Relaxed structures: ScZrTi2P2

Films of ScZrTi2P2 with (100) faces were cut to different thicknesses. Each has the bulk's composition, and bare surfaces. The in-plane lattice was held at the bulk's, and all atoms relaxed.

The (100) surface of ScZrTi2P2 (I4mm), 3.7 Å film, relaxed in r2SCAN:
12
Lattice="14.4194 0 0 0 3.7073 0 0 0 14.833" pbc="T T F"
Ti 4.482 0 6.307
Sc 7.253 1.854 6.408
Ti 11.875 0 6.544
P 10.084 1.854 6.573
Zr 2.047 1.854 6.67
P 13.663 1.854 6.844
P 6.453 0 7.989
Zr 9.256 0 8.163
P 2.874 0 8.26
Ti 4.665 1.854 8.289
Sc 0.043 0 8.425
Ti 11.692 1.854 8.526

The (100) surface of ScZrTi2P2 (I4mm), 3.7 Å film, relaxed in PBEsol:
12
Lattice="14.2819 0 0 0 3.6659 0 0 0 14.833" pbc="T T F"
Ti 4.434 0 6.354
Sc 7.18 1.833 6.445
Ti 11.772 0 6.494
P 10.003 1.833 6.536
Zr 2.022 1.833 6.712
P 13.521 1.833 6.806
P 6.38 0 8.027
Zr 9.163 0 8.121
P 2.862 0 8.297
Ti 4.631 1.833 8.339
Sc 0.039 0 8.388
Ti 11.575 1.833 8.479

The (100) surface of ScZrTi2P2 (I4mm), 5.5 Å film, relaxed in r2SCAN:
18
Lattice="14.4194 0 0 0 3.7073 0 0 0 16.6659" pbc="T T F"
Ti 11.852 0 6.315
Ti 4.48 0 6.433
P 10.054 1.854 6.529
P 13.681 1.854 6.512
Zr 2.057 1.854 6.606
Sc 7.255 1.854 6.613
P 2.76 0 8.333
P 6.486 0 8.333
Zr 9.299 0 8.333
Sc 14.412 0 8.333
Ti 4.616 1.854 8.333
Ti 11.881 1.854 8.333
Zr 2.057 1.854 10.06
Sc 7.255 1.854 10.053
P 10.054 1.854 10.137
Ti 4.48 0 10.233
P 13.681 1.854 10.154
Ti 11.852 0 10.351

The (100) surface of ScZrTi2P2 (I4mm), 5.5 Å film, relaxed in PBEsol:
18
Lattice="14.2819 0 0 0 3.6659 0 0 0 16.6659" pbc="T T F"
Ti 11.739 0 6.325
Ti 4.465 0 6.488
P 9.951 1.833 6.546
P 13.554 1.833 6.532
Zr 2.031 1.833 6.637
Sc 7.174 1.833 6.62
P 2.717 0 8.333
P 6.438 0 8.333
Zr 9.205 0 8.333
Sc 14.276 0 8.333
Ti 4.574 1.833 8.333
Ti 11.762 1.833 8.333
Zr 2.031 1.833 10.029
Sc 7.174 1.833 10.046
P 9.951 1.833 10.12
P 13.554 1.833 10.134
Ti 4.465 0 10.178
Ti 11.739 0 10.341

The (100) surface of ScZrTi2P2 (I4mm), 7.3 Å film, relaxed in r2SCAN:
24
Lattice="14.4194 0 0 0 3.7073 0 0 0 18.4989" pbc="T T F"
Ti 4.468 0 6.313
Ti 11.88 0 6.351
P 10.059 1.854 6.504
Zr 2.008 1.854 6.591
Sc 7.288 1.854 6.555
P 13.69 1.854 6.554
P 6.449 0 8.241
Ti 4.615 1.854 8.217
P 2.78 0 8.304
Zr 9.312 0 8.315
Ti 11.849 1.854 8.331
Sc 14.41 0 8.372
Sc 7.2 1.854 10.127
Ti 4.64 0 10.168
Zr 2.103 1.854 10.183
P 9.99 1.854 10.194
Ti 11.824 0 10.282
P 13.659 1.854 10.258
Sc 0.079 0 11.944
P 6.48 0 11.945
Zr 9.218 0 11.908
P 2.849 0 11.995
Ti 4.67 1.854 12.147
Ti 11.677 1.854 12.186

The (100) surface of ScZrTi2P2 (I4mm), 7.3 Å film, relaxed in PBEsol:
24
Lattice="14.2819 0 0 0 3.6659 0 0 0 18.4989" pbc="T T F"
Ti 4.438 0 6.382
Ti 11.764 0 6.363
P 9.96 1.833 6.521
Zr 1.992 1.833 6.632
Sc 7.208 1.833 6.575
P 13.563 1.833 6.575
Ti 4.573 1.833 8.249
P 2.743 0 8.332
P 6.398 0 8.261
Zr 9.215 0 8.311
Ti 11.738 1.833 8.341
Sc 14.276 0 8.371
Sc 7.135 1.833 10.128
Ti 4.597 0 10.158
Ti 11.714 0 10.249
Zr 2.074 1.833 10.188
P 9.884 1.833 10.167
P 13.539 1.833 10.238
Sc 0.067 0 11.924
P 6.422 0 11.924
Zr 9.133 0 11.867
P 2.819 0 11.978
Ti 4.623 1.833 12.136
Ti 11.579 1.833 12.117
